Cu2GaAlO4 (P-6m2)

The starting structure is that of CuGaO2 (P6_3/mmc), with 1/2 of the Ga replaced by Al in one ordered arrangement.

We optimised the atoms and lattice with plane-wave PBE in VASP, keeping the symmetry. For comparison we relaxed it with the machine-learned potential MACE-MPA-0.

Computing times, on virtual CPUs of a shared server
Method | k-points | One run
PBE (VASP) | 10×10×1 | 1.8 min on 2 CPUs
MACE-MPA-0 | n/a | under 1 s on 1 CPU
One run is the wall time to compute the 16-atom cell from scratch, at fixed geometry with those k-points, plus any analysis of its bands, orbitals and charges, which differs between methods.

The crystal is hexagonal (P-6m2). Its primitive cell in fractional coordinates:
a, b, c = 2.951, 2.951, 23.006 Å; α, β, γ = 90°, 90°, 120°
O 0.3333 0.6667 0.0818
O 0.6667 0.3333 0.3277
O 0.3333 0.6667 0.9182
O 0.6667 0.3333 0.1644
O 0.3333 0.6667 0.5815
O 0.6667 0.3333 0.8356
O 0.3333 0.6667 0.4185
O 0.6667 0.3333 0.6723
Al 0 0 0.8769
Al 0 0 0.1231
Cu 0.6667 0.3333 0.2462
Cu 0.3333 0.6667 0
Cu 0.6667 0.3333 0.7538
Cu 0.3333 0.6667 0.5
Ga 0 0 0.3731
Ga 0 0 0.6269

Al has 6 O at 1.95 Å; Ga has 6 O at 2.00 Å.

Property | PBE | MACE-MPA-0
Formation energy (eV/atom) | −1.689 | −1.827
Bulk modulus (GPa) | 159 | 151
Shear modulus (GPa) | 68 | 64

At 0 K, PBE finds no imaginary vibration at the zone centre.